Relaxed structures: Mn3AlC

The amount of B in Mn3AlC was varied, by putting it in place of one C atom in cells of 40 and 20 atoms. In each cell the atoms and the lattice relaxed.

B substituting for C in Mn3AlC (Pm-3m), 12.5% B, spin-polarized, relaxed in PBEsol (Quantum ESPRESSO):
{"group": "Pm-3m", "cell": {"a": 7.537}, "sites": [["Al", "8g", 0.2488, 0.2488, 0.2488], ["B", "1a", 0, 0, 0], ["C", "1b", 0.5, 0.5, 0.5], ["C", "3c", 0, 0.5, 0.5], ["C", "3d", 0, 0, 0.5], ["Mn", "6e", 0, 0, 0.255], ["Mn", "6f", 0.2502, 0.5, 0.5], ["Mn", "12h", 0, 0.2506, 0.5]]}

B substituting for C in Mn3AlC (Pm-3m), 25% B, spin-polarized, relaxed in PBEsol (Quantum ESPRESSO):
{"group": "Im-3m", "cell": {"a": 7.557}, "sites": [["Al", "8c", 0.25, 0.25, 0.25], ["B", "2a", 0, 0, 0], ["C", "6b", 0, 0, 0.5], ["Mn", "12d", 0, 0.25, 0.5], ["Mn", "12e", 0, 0, 0.2548]]}
